Crystal record: Sc2TiN3 (Cmcm)

This crystal was built from Sc2TiN3 (I4/mmm) by rearranging the Sc and Ti atoms into a pattern of space group Cmcm.

r2SCAN: meta-GGA DFT (our DFT code), gave the structure
HSE06: hybrid DFT (our DFT code), at the r2SCAN geometry
PBEsol: plane-wave DFT (our DFT code), relaxed for itself
SevenNet-0: machine-learned potential, relaxed for itself

Computing times, on virtual CPUs of a shared AMD EPYC server
Method | k-points | One run
r2SCAN (our DFT code) | 8×8×8 | 2.1 min on 1 CPU
r2SCAN (VASP) | 8×8×8 | not given
PBEsol (our DFT code) | 8×8×8 | 61 s on 1 CPU
TM (VASP) | 8×8×8 | not given
r2SCAN+D3(BJ) (our DFT code) | 8×8×8 | 82 s on 1 CPU
HSE06 (our DFT code) | 8×8×8 | 3.5 min on 8 CPUs
HSE12s (our DFT code) | 8×8×8 | 4.2 min on 8 CPUs
SevenNet-0 | n/a | under 1 s on 1 CPU
PBEsol+DMFT (w2dynamics) | 8×8×8 | not given
One run is the wall time to compute the 12-atom cell from scratch, at fixed geometry with those k-points, plus any analysis of its bands, orbitals and charges, which differs between methods. DMFT's k-points and times are for primitive cells, which can have fewer atoms, and one run covers its bands and all the iterations of its loop.

HSE06 tends to make a metal's bands too wide and its moments too large, so a GGA is often nearer to measurement. The density of states is a broadened average over interpolated bands, and can be 20% or more from the value at the Fermi level itself.

The crystal is orthorhombic (Cmcm). Its primitive cell in POSCAR format:
Sc2TiN3
1.0
3.1106 3.1106 0
3.1159 -3.1159 0
-1.5553 -1.5553 -6.5895
N Sc Ti
6 4 2
Direct
0.4956 0 0.9912
0.9995 0.5 0.999
0.8339 0 0.6677
0.3377 0.5 0.6754
0.662 0.5 0.324
0.1713 0 0.3426
0.6657 0 0.3314
0.1676 0.5 0.3352
0.8333 0.5 0.6666
0 0 0
0.3353 0 0.6706
0.498 0.5 0.996

Property | Method and value
Formation energy (eV/atom) | r2SCAN gives −2.099, PBEsol gives −2.017, SevenNet-0 gives −1.899
Volume per atom (Å³) | r2SCAN gives 10.64, PBEsol gives 10.42, SevenNet-0 gives 10.80
Bulk modulus (GPa) | PBEsol gives 240
Density of states within 0.4 eV of E_F (states/eV per atom) | r2SCAN gives 0.22, HSE06 gives 0.18, PBEsol gives 0.22
Shear modulus (GPa) | PBEsol gives 185
Debye temperature from elasticity (K) | PBEsol gives 936

It has no band gap in r2SCAN, and the states at the Fermi level are mainly Ti d and Sc d. It has none in HSE06 or HSE12s either. Dynamical mean-field theory (PBEsol+DMFT in w2dynamics; U = 4.6 eV and J = 0.57 eV on Ti d; a static U of 6 eV on N p) describes the paramagnet at 600 K. Such results depend on U and J, and some true Mott insulators stay metals. The paramagnet is a Fermi liquid. It has a mass enhancement of 1.1 and no large unscreened d moment.

At 0 K, PBEsol finds no imaginary vibration at the zone centre, though SevenNet-0 finds it unstable, with imaginary vibration at the zone centre (down to 68i cm⁻¹).